ZrHf2PtS8 (P3m1)

ZrHf2PtS8 was derived from ZrTi2PtS8 (P3m1; itself made from ZrS2 by substitution) by replacing Ti by Hf.

How was it computed?
The geometry is from r2SCAN+D3(BJ) (VASP, 500 eV cutoff) under symmetry constraints. Single-point runs followed with the hybrid HSE06+D3(BJ) (VASP) and OFR2 (VASP). Values from rev-vdW-DF2 (VASP) follow a separate relaxation.

Computing times, on virtual CPUs of a shared Intel Xeon server
Method | k-points | One run
r2SCAN+D3(BJ) (VASP) | 11×11×2 | not given
r2SCAN+D3(BJ) (GPAW) | 11×11×2 | 7.1 min on 8 CPUs
rev-vdW-DF2 (VASP) | 11×11×2 | not given
OFR2 (VASP) | 11×11×2 | not given
r2SCAN+rVV10 (VASP) | 11×11×2 | not given
HSE06+D3(BJ) (VASP) | 10×10×2 | not given
One run is the wall time to compute the 12-atom cell from scratch, at fixed geometry with those k-points, plus any analysis of its bands, orbitals and charges, which differs between methods. HSE06+D3(BJ) (VASP) takes its exact exchange from every second k-point along each axis.

Spin-orbit coupling is left out of the properties listed below, though the crystal holds Pt. The formation energy's elemental references include the S8 molecule. OFR2 is an orbital-free form of r2SCAN, made for metals, which takes the density's Laplacian in place of the kinetic energy density. OFR2 typically makes a semiconductor's gap 1.0 eV too narrow.

Where are the atoms?
The crystal is trigonal (P3m1). Its primitive cell in fractional coordinates:
a, b, c = 3.609, 3.609, 22.754 Å; α, β, γ = 90°, 90°, 120°
S 0.6667 0.3333 0.1771
S 0.3333 0.6667 0.0526
S 0.6667 0.3333 0.4368
S 0.3333 0.6667 0.3063
S 0.6667 0.3333 0.6949
S 0.3333 0.6667 0.5632
S 0.6667 0.3333 0.9478
S 0.3333 0.6667 0.8213
Hf 0 0 0.5
Hf 0 0 0.7581
Zr 0 0 0.2418
Pt 0 0 0.0002

Hf has 6 S at 2.53 Å; Zr has 6 S at 2.55 Å; Pt has 6 S at 2.40 Å.

What does the calculation predict?
Property | r2SCAN+D3(BJ) | HSE06+D3(BJ) | rev-vdW-DF2 | OFR2
Band gap (eV) | 0.90 | 1.35 | 0.56 | 0.74
Formation energy (eV/atom) | −1.536 | n/a | −1.410 | n/a
Volume per atom (Å³) | 21.38 | n/a | 21.21 | n/a
Harmonic-mean electron mass (m_e) | 0.670 | n/a | n/a | 0.669
Harmonic-mean hole mass (m_e) | 1.11 | n/a | n/a | 1.12

In r2SCAN+D3(BJ) the gap is indirect; the valence edge is mainly S p; the conduction edge is mainly Zr d.